Relaxed structures: Bi2O2Se

In Bi2O2Se, a fraction x of the Bi atoms was replaced by Y. Every composition used one cell of 10 atoms with 4 of these sites, and the atoms and the lattice relaxed.

YBi3O4Se2 (Amm2), relaxed in mBEEF (VASP):
{"group": "Amm2", "cell": {"a": 5.474, "b": 5.476, "c": 12.288}, "sites": [["Bi", "2a", 0, 0, 0.6544], ["Bi", "2b", 0.5, 0, 0.1526], ["Bi", "2b", 0.5, 0, 0.8575], ["O", "8f", 0.2482, 0.2481, 0.2511], ["Se", "2a", 0, 0, 0.99], ["Se", "2b", 0.5, 0, 0.4902], ["Y", "2a", 0, 0, 0.3509]]}

YBiO2Se (Cmcm), relaxed in mBEEF (VASP):
{"group": "Cmcm", "cell": {"a": 5.463, "b": 12.136, "c": 5.459}, "sites": [["Bi", "4c", 0, 0.0992, 0.25], ["O", "8e", 0.248, 0.5, 0], ["Se", "4c", 0, 0.2514, 0.75], ["Y", "4c", 0, 0.4027, 0.25]]}

YBiO2Se (Cmcm), relaxed in LDA (CP2K):
{"group": "Cmcm", "cell": {"a": 5.404, "b": 11.855, "c": 5.395}, "sites": [["Bi", "4c", 0, 0.1037, 0.25], ["O", "8e", 0.2451, 0.5, 0], ["Se", "4c", 0, 0.2512, 0.75], ["Y", "4c", 0, 0.403, 0.25]]}

Y3BiO4Se2 (Amm2), relaxed in mBEEF (VASP):
{"group": "Amm2", "cell": {"a": 5.432, "b": 5.435, "c": 12.159}, "sites": [["Bi", "2b", 0.5, 0, 0.8458], ["O", "8f", 0.2496, 0.2493, 0.2485], ["Se", "2a", 0, 0, 0.007], ["Se", "2b", 0.5, 0, 0.505], ["Y", "2a", 0, 0, 0.3413], ["Y", "2a", 0, 0, 0.6548], ["Y", "2b", 0.5, 0, 0.1519]]}

Y2O2Se (started in I4/mmm), relaxed in mBEEF (VASP):
{"group": "Fmmm", "cell": {"a": 5.414, "b": 5.416, "c": 12.13}, "sites": [["O", "8f", 0.25, 0.25, 0.25], ["Se", "4a", 0, 0, 0], ["Y", "8i", 0, 0, 0.342]]}
